YIr2Zn3 (P6/mmm)

YIr2Zn3 was built from YRh2Zn3 (P6/mmm) by replacing Rh by Ir.

r2SCAN: meta-GGA DFT (our DFT code), gave the structure
HSE06: hybrid DFT (our DFT code), relaxed for itself
PBEsol: plane-wave DFT (our DFT code), relaxed for itself
HSE12s+SOC: hybrid DFT (our DFT code), relaxed for itself

Computing times, on virtual CPUs of a shared AMD EPYC server
Method | k-points | One run
r2SCAN (our DFT code) | 8×8×9 | 40 s on 1 CPU
r2SCAN (VASP) | 8×8×9 | not given
PBEsol (our DFT code) | 8×8×9 | 24 s on 1 CPU
OFR2 (VASP) | 8×8×9 | not given
r2SCAN+rVV10 (our DFT code) | 8×8×9 | 19 s on 1 CPU
HSE06 (our DFT code) | 7×7×7 | 34 s on 4 CPUs
HSE12s+SOC (our DFT code) | 7×7×7 | 93 s on 16 CPUs
One run is the wall time to compute the 6-atom cell from scratch, at fixed geometry with those k-points, plus any analysis of its bands, orbitals and charges, which differs between methods.

HSE06 tends to make a metal's bands too wide and its moments too large, so a GGA is often nearer to measurement. HSE12s+SOC tends to make a metal's bands too wide and its moments too large, so a GGA is often nearer to measurement. HSE12s is a refit of the screened hybrid HSE06, with more exact exchange of half the range. The density of states is a broadened average over interpolated bands, and can be 20% or more from the value at the Fermi level itself.

Property | Method and value
Formation energy (eV/atom) | r2SCAN gives −0.478, HSE06 gives −0.489, PBEsol gives −0.403
Volume per atom (Å³) | r2SCAN gives 16.67, HSE06 gives 16.89, PBEsol gives 16.37, HSE12s+SOC gives 16.89
Bulk modulus (GPa) | PBEsol gives 152
Density of states at E_F (states/eV per atom) | r2SCAN gives 0.86, HSE06 gives 0.56, PBEsol gives 0.92, HSE12s+SOC gives 0.60
Shear modulus (GPa) | PBEsol gives 56
Debye temperature from elasticity (K) | PBEsol gives 293
Highest phonon at Γ (cm⁻¹) | PBEsol gives 275

It has no band gap in r2SCAN. It has none in HSE06 or HSE12s+SOC either.

At 0 K, PBEsol finds no imaginary vibration at the zone centre.

data_YIr2Zn3
_symmetry_space_group_name_H-M 'P6/mmm'
_symmetry_Int_Tables_number 191
_cell_length_a 5.264
_cell_length_b 5.264
_cell_length_c 4.167
_cell_angle_alpha 90
_cell_angle_beta 90
_cell_angle_gamma 120
loop_
_atom_site_label
_atom_site_fract_x
_atom_site_fract_y
_atom_site_fract_z
Zn1 0 0.5 0.5
Y1 0 0 0
Ir1 0.3333 0.6667 0